Crystal record: YSc2N3 (P2/m)

The starting structure is that of ScN (Fm-3m), with 1/3 of the Sc replaced by Y in one ordered arrangement.

Method
Structure relaxed by PBEsol in the program Quantum ESPRESSO. Relaxed separately: the machine-learned potential PET-MAD-S 1.6.

Computing times, on virtual CPUs of a shared server
Method | k-points | One run
PBEsol (Quantum ESPRESSO) | 5×8×3 | 2.6 min on 4 CPUs
PET-MAD-S 1.6 | n/a | under 1 s on 1 CPU
One run is the wall time to compute the 12-atom cell from scratch, at fixed geometry with those k-points, plus any analysis of its bands, orbitals and charges, which differs between methods.

Structure
The crystal is monoclinic (P2/m). Its primitive cell in extended XYZ format, in Å:
12
Lattice="5.6434 0 -0.004 0 3.2602 0 -0.0057 0 7.9792" pbc="T T T"
N 2.819 0 3.988
N -0.003 1.63 3.99
N 4.658 0 1.286
N 3.71 1.63 6.717
N 1.928 1.63 1.258
N 0.98 0 6.689
Sc 1.889 1.63 5.358
Sc 0 1.63 0
Sc 3.749 1.63 2.617
Sc 2.822 0 -0.002
Y 4.69 0 5.342
Y 0.947 0 2.633

Y has 6 N at 2.31 to 2.35 Å; Sc has 6 N at 2.24 to 2.33 Å.

Stability
At 0 K, PBEsol finds no imaginary vibration at the zone centre.

Properties
Method | Formation energy (eV/atom) | Bulk modulus (GPa)
PBEsol | −1.964 | n/a
PET-MAD-S 1.6 | −2.079 | 171